Relaxed structures: ZnSn4

Films of ZnSn4 were cut with (001), (010) or (110) faces. Each has the bulk's composition, and bare surfaces. Indices refer to the conventional cell of the ordered crystal (C2/c). The in-plane lattice was held at the bulk's, and all atoms relaxed.

ZnSn4 (Ccce), relaxed in r2SCAN:
{"group": "Ccce", "origin": 2, "cell": {"a": 6.422, "b": 12.007, "c": 6.569}, "sites": [["Sn", "16i", 0.168, 0.1182, 0.5798], ["Zn", "4a", 0, 0.25, 0.25]]}

ZnSn4 (Ccce), relaxed in PBEsol:
{"group": "Ccce", "origin": 2, "cell": {"a": 6.407, "b": 11.755, "c": 6.557}, "sites": [["Sn", "16i", 0.1642, 0.1192, 0.5798], ["Zn", "4a", 0, 0.25, 0.25]]}

The (001) surface of ZnSn4 (Ccce), 9.8 Å film, relaxed in r2SCAN:
15
Lattice="6.8063 0.0543 0 -3.0721 5.6364 0 0 0 21.8242" pbc="T T F"
Sn -0.042 2.407 6.565
Sn 3.777 3.284 6.565
Zn 0 0 7.738
Sn 4.389 1.264 8.67
Sn -0.655 4.427 8.67
Sn 0.823 1.785 9.751
Sn 2.911 3.906 9.751
Zn -1.536 2.818 10.912
Sn 4.86 0.33 12.073
Sn -1.126 5.361 12.073
Sn 0.294 2.687 13.154
Sn 3.441 3.004 13.154
Zn 0 0 14.086
Sn 4.807 1.394 15.259
Sn -1.072 4.297 15.259

The (001) surface of ZnSn4 (Ccce), 9.8 Å film, relaxed in PBEsol:
15
Lattice="6.6944 0.0001 0 -3.0664 5.626 0 0 0 21.8242" pbc="T T F"
Sn 0.121 2.492 6.628
Sn 3.507 3.134 6.628
Zn 0 0 7.598
Sn 4.328 1.2 8.746
Sn -0.7 4.426 8.746
Sn 0.825 1.696 9.729
Sn 2.803 3.93 9.728
Zn -1.533 2.813 10.912
Sn 4.822 0.226 12.096
Sn -1.194 5.4 12.095
Sn 0.274 2.639 13.078
Sn 3.354 2.987 13.078
Zn 0 0 14.226
Sn 4.534 1.249 15.196
Sn -0.906 4.378 15.196

The (010) surface of ZnSn4 (Ccce), 11.8 Å film, relaxed in r2SCAN:
20
Lattice="6.5715 0.0006 0 0.0006 6.4193 0 0 0 21.9745" pbc="T T F"
Sn 4.403 1.084 6.538
Sn 1.118 2.126 6.539
Sn 5.454 4.294 6.539
Sn 2.169 5.336 6.538
Zn 0 0 8.077
Zn 3.286 3.21 8.076
Sn 2.19 1.068 9.521
Sn 5.476 2.143 9.521
Sn 1.096 4.277 9.521
Sn 4.382 5.352 9.521
Sn 5.476 1.069 12.454
Sn 2.19 2.142 12.454
Sn 4.382 4.278 12.454
Sn 1.096 5.351 12.454
Zn 3.286 0 13.898
Zn 0 3.21 13.899
Sn 1.117 1.083 15.436
Sn 4.404 2.126 15.436
Sn 2.169 4.294 15.436
Sn 5.455 5.337 15.436

The (010) surface of ZnSn4 (Ccce), 11.8 Å film, relaxed in PBEsol:
20
Lattice="6.5564 0.0005 0 0.0005 6.4074 0 0 0 21.9745" pbc="T T F"
Sn 4.384 1.084 6.615
Sn 1.106 2.12 6.615
Sn 5.451 4.288 6.615
Sn 2.173 5.324 6.615
Zn 0 0 8.119
Zn 3.278 3.204 8.118
Sn 2.176 1.049 9.548
Sn 5.454 2.155 9.548
Sn 1.102 4.252 9.548
Sn 4.381 5.359 9.548
Sn 5.455 1.049 12.426
Sn 2.176 2.155 12.426
Sn 4.381 4.253 12.426
Sn 1.102 5.359 12.426
Zn 3.278 0 13.856
Zn 0 3.204 13.856
Sn 1.106 1.083 15.359
Sn 4.384 2.12 15.359
Sn 2.173 4.287 15.359
Sn 5.451 5.324 15.359

The (110) surface of ZnSn4 (Ccce), 11.3 Å film, relaxed in r2SCAN:
20
Lattice="6.5715 0.0003 0 0.0003 6.8063 0 0 0 23.7576" pbc="T T F"
Sn 1.922 1.09 6.884
Sn 5.772 4.951 7.472
Sn 5.649 1.138 7.588
Zn 3.687 3.019 7.695
Sn 2.253 5.264 8.182
Sn 1.482 1.81 9.794
Zn 0.323 4.367 10.057
Sn 4.617 6.111 10.071
Sn 4.804 2.43 10.403
Sn 2.619 4.308 11.835
Sn 0.667 6.604 11.922
Sn 5.053 1.676 13.355
Sn 5.24 4.801 13.687
Zn 2.963 6.545 13.701
Sn 1.804 2.296 13.964
Sn 1.033 5.648 15.575
Zn 6.171 1.088 16.062
Sn 4.208 2.968 16.17
Sn 4.086 5.961 16.286
Sn 1.364 3.016 16.873

The (110) surface of ZnSn4 (Ccce), 11.3 Å film, relaxed in PBEsol:
20
Lattice="6.5564 0.0002 0 0.0002 6.6944 0 0 0 23.7576" pbc="T T F"
Sn 1.822 1.061 6.794
Sn 5.64 4.794 7.648
Sn 5.545 1.111 7.651
Zn 3.518 2.948 7.79
Sn 2.218 5.272 8.332
Sn 1.459 1.838 9.696
Zn 0.286 4.398 10.161
Sn 4.515 6.118 10.235
Sn 4.802 2.515 10.419
Sn 2.532 4.127 11.864
Sn 0.746 6.606 11.894
Sn 5.033 1.524 13.339
Sn 5.32 4.615 13.523
Zn 2.992 6.335 13.597
Sn 1.819 2.2 14.062
Sn 1.061 5.461 15.425
Zn 6.317 1.09 15.967
Sn 4.29 2.927 16.106
Sn 4.195 5.939 16.11
Sn 1.457 2.977 16.964
